Relaxed structures: Rb4K8SbAsBi2

Hydrostatic pressure was applied to Rb4K8SbAsBi2. The atoms and the lattice relaxed at each pressure.

Rb4K8SbAsBi2 (Imm2), relaxed in PBEsol (VASP):
{"group": "Imm2", "cell": {"a": 6.203, "b": 21.212, "c": 10.735}, "sites": [["As", "2a", 0, 0, 0.334], ["Bi", "4d", 0, 0.2506, 0.6667], ["K", "4d", 0, 0.0828, 0.6687], ["K", "4d", 0, 0.1573, 0.3342], ["K", "4d", 0, 0.3336, 0.3326], ["K", "4d", 0, 0.4165, 0.6643], ["Rb", "2a", 0, 0, 0.01], ["Rb", "2b", 0, 0.5, 0.9903], ["Rb", "4d", 0, 0.2502, 0.0001], ["Sb", "2b", 0, 0.5, 0.3324]]}

Rb4K8SbAsBi2 (Imm2), at 1 GPa, relaxed in PBEsol (VASP):
{"group": "Imm2", "cell": {"a": 6.056, "b": 20.638, "c": 10.482}, "sites": [["As", "2a", 0, 0, 0.3348], ["Bi", "4d", 0, 0.2507, 0.6667], ["K", "4d", 0, 0.082, 0.6667], ["K", "4d", 0, 0.159, 0.3341], ["K", "4d", 0, 0.3328, 0.3326], ["K", "4d", 0, 0.4177, 0.6661], ["Rb", "2a", 0, 0, 0.0098], ["Rb", "2b", 0, 0.5, 0.9906], ["Rb", "4d", 0, 0.2497, 0.0001], ["Sb", "2b", 0, 0.5, 0.3321]]}

Rb4K8SbAsBi2 (Imm2), at 2 GPa, relaxed in PBEsol (VASP):
{"group": "Imm2", "cell": {"a": 5.949, "b": 20.204, "c": 10.296}, "sites": [["As", "2a", 0, 0, 0.3352], ["Bi", "4d", 0, 0.251, 0.6667], ["K", "4d", 0, 0.0813, 0.6654], ["K", "4d", 0, 0.16, 0.3345], ["K", "4d", 0, 0.3323, 0.3321], ["K", "4d", 0, 0.4187, 0.6674], ["Rb", "2a", 0, 0, 0.0099], ["Rb", "2b", 0, 0.5, 0.9907], ["Rb", "4d", 0, 0.2484, 0], ["Sb", "2b", 0, 0.5, 0.3319]]}

Rb4K8SbAsBi2 (Imm2), at 4 GPa, relaxed in PBEsol (VASP):
{"group": "Imm2", "cell": {"a": 5.698, "b": 19.593, "c": 9.887}, "sites": [["As", "2a", 0, 0, 0.339], ["Bi", "4d", 0, 0.2519, 0.6657], ["K", "4d", 0, 0.0792, 0.6606], ["K", "4d", 0, 0.1654, 0.358], ["K", "4d", 0, 0.33, 0.2923], ["K", "4d", 0, 0.4197, 0.6813], ["Rb", "2a", 0, 0, 0.0158], ["Rb", "2b", 0, 0.5, 0.9954], ["Rb", "4d", 0, 0.1928, 0.9975], ["Sb", "2b", 0, 0.5, 0.339]]}
